Relaxed structures: VSnSe4

A uniaxial stress strained a sheet of VSnSe4 in its plane, at right angles to a shortest lattice vector. Positive strain is tensile. The atoms and the rest of the lattice relaxed, so that the only stress is the imposed one.

A sheet of VSnSe4, -1% uniaxial strain in its plane, at right angles to a shortest lattice vector, spin-polarized, relaxed in PBEsol (GPAW):
6
Lattice="0 3.4873 0 -6.4997 0 0 0 0 16.0879" pbc="T T F"
Se -4.253 0 6.541
Se -1.339 1.744 6.475
Sn 0 0 8.044
V -3.25 1.744 8.044
Se -2.247 0 9.547
Se -5.16 1.744 9.613

A sheet of VSnSe4, -0.5% uniaxial strain in its plane, at right angles to a shortest lattice vector, spin-polarized, relaxed in PBEsol (GPAW):
6
Lattice="0 3.483 0 -6.5325 0 0 0 0 16.0879" pbc="T T F"
Se -4.276 0 6.544
Se -1.351 1.742 6.479
Sn 0 0 8.044
V -3.266 1.742 8.044
Se -2.256 0 9.544
Se -5.182 1.742 9.608

A sheet of VSnSe4, +0.5% uniaxial strain in its plane, at right angles to a shortest lattice vector, spin-polarized, relaxed in PBEsol (GPAW):
6
Lattice="0 3.475 0 -6.5981 0 0 0 0 16.0879" pbc="T T F"
Se -4.321 0 6.549
Se -1.373 1.738 6.488
Sn 0 0 8.044
V -3.299 1.738 8.044
Se -2.277 0 9.539
Se -5.225 1.738 9.6

A sheet of VSnSe4, +1% uniaxial strain in its plane, at right angles to a shortest lattice vector, spin-polarized, relaxed in PBEsol (GPAW):
6
Lattice="0 3.4709 0 -6.631 0 0 0 0 16.0879" pbc="T T F"
Se -1.384 1.735 6.492
Se -4.344 0 6.551
Sn 0 0 8.044
V -3.315 1.735 8.044
Se -2.287 0 9.537
Se -5.247 1.735 9.596

A sheet of VSnSe4, +1% uniaxial strain in its plane, at right angles to a shortest lattice vector, other dimensions held, spin-polarized, relaxed in PBEsol (GPAW):
6
Lattice="0 3.4792 0 -6.631 0 0 0 0 16.0879" pbc="T T F"
Se -1.383 1.74 6.493
Se -4.343 0 6.553
Sn 0 0 8.044
V -3.315 1.74 8.044
Se -2.288 0 9.535
Se -5.248 1.74 9.594
